Relaxed structures: Nb2N

One point defect at a time was put into Nb2N: N vacancy (site 1 of 2); N vacancy (site 2 of 2). The perfect cell has 27 atoms. Its lattice was held, and the atoms relaxed.

A neutral N vacancy (site 1 of 2) in Nb2N (P-31m), 27-atom cell, relaxed in PBEsol (VASP):
{"group": "R32", "cell": {"a": 9.109, "c": 14.849}, "sites": [["N", "6c", 0, 0, 0.1661], ["N", "9d", 0, 0.3333, 0], ["N", "9e", 0, 0.6663, 0.5], ["Nb", "18f", 0.1095, 0.556, 0.0825], ["Nb", "18f", 0.1098, 0.5557, 0.7495], ["Nb", "18f", 0.1102, 0.2226, 0.7506]]}

A neutral N vacancy (site 2 of 2) in Nb2N (P-31m), 27-atom cell, relaxed in PBEsol (VASP):
{"group": "R-3m", "cell": {"a": 9.109, "c": 14.849}, "sites": [["N", "6c", 0, 0, 0.3334], ["N", "18g", 0, 0.3345, 0.5], ["Nb", "18h", 0.107, 0.5535, 0.7482], ["Nb", "18h", 0.1102, 0.5551, 0.0831], ["Nb", "18h", 0.1108, 0.2216, 0.7501]]}
